Crystal record: FeMn2Ti2O8 (Cmce)

The starting structure is that of Mn3V2O8 (Cmce), with the Mn on one of its sites replaced by Fe, and V replaced by Ti.

VASP relaxed the atoms and the lattice in PBE+U, with PBE PAW potentials (O, Ti_pv, Mn_pv, Fe_pv), a 520 eV cutoff, Gaussian smearing of 0.05 eV, U = 3.9 eV on Mn d, U = 5.3 eV on Fe d and 4×4×3 k-points along the computed cell's own vectors. r2SCAN was run once at that geometry, with no U, from the same starting spins. The spins are collinear and spin–orbit coupling is left out, so no moment has an orbital part. An atom's moment is the part within a sphere round it, so the atoms' moments needn't add up to the cell's. In a test, such moments on V to Ni lay typically 0.2 to 0.4 μB from measured ordered moments. In a test, a search of spin orders like the one below ended with antiparallel spins for three in four known antiferromagnets, and with parallel ones for seven in eight ferromagnets.

Computing times, on virtual CPUs of a shared Intel Xeon server
Method | k-points | Work | Runs | Total CPU time
PBE+U (VASP) | 4×4×3 | 1 cell of 26 atoms, relaxed | 8 | 4.3 h
r2SCAN (VASP) | 4×4×3 | 1 cell of 26 atoms, fixed geometry | 1 | 76 min
A total includes any relaxation, mostly from another method's geometry, and further runs for band edges, spin states, other properties or references, whose cells and meshes can differ.

A machine-learned potential finds that the relaxed structure, once disturbed, distorts and gains about 13 meV per atom or more. In a metal, r2SCAN tends to overstate moments. The PBE+U formation energy is against the pure elements, each relaxed by the same method but with no U on Mn or Fe. It includes the fitted corrections of Wang et al. (2021) that the Materials Project uses: −0.687 eV for each O, −1.668 eV for each Mn and −2.256 eV for each Fe. In a test on known compounds, such values lay typically 0.05 eV per atom from measured enthalpies, and over 0.18 in one case of ten. It doesn't show whether the crystal is stable against other compounds.

The crystal is orthorhombic, Cmce (No. 64), with a = 6.162 Å, b = 12.013 Å, c = 8.403 Å. These and the sites are of the conventional cell, and the computed one has 26 atoms.

Element | Site | Position | Spin moment in PBE+U (μB) | Spin moment in r2SCAN (μB)
O | 16g | 0.2550, 0.1140, 0.0098 | −0.11 | −0.10
O | 8f | 0, 0.0008, 0.2382 | −0.08 | −0.08
O | 8f | 0, 0.2509, 0.2295 | 0.01 | 0.04
Ti | 8f | 0, 0.3782, 0.1161 | 0.09 | 0.11
Mn | 8e | 1/4, 0.1352, 1/4 | 4.27 | 4.10
Fe | 4a | 0, 0, 0 | −4.30 | −4.11

Property | Method and value
Net spin moment of the 26-atom cell | PBE+U gives 8.00 μB, r2SCAN gives 8.00 μB
Formation energy | PBE+U gives −2.578 eV/atom
Volume | PBE+U gives 11.96 Å³ per atom

In PBE+U the state given has antiparallel spins that don't cancel, and no gap or one of under 0.1 eV. Its spins started with sizes of 5 μB on Mn and 5 μB on Fe. The crystal was first relaxed from a start with parallel spins, and two other patterns of signs were then tried at that geometry. The lower lay 12 meV per atom of Fe or Mn below the first state, so it was relaxed in its turn and is the one given. The first had parallel spins, with a net moment of 28.00 μB for this cell. An order that wasn't tried may lie lower. The relaxation kept the symmetry of the atoms and their starting spins. Any distortions of under 0.02 Å were then averaged out.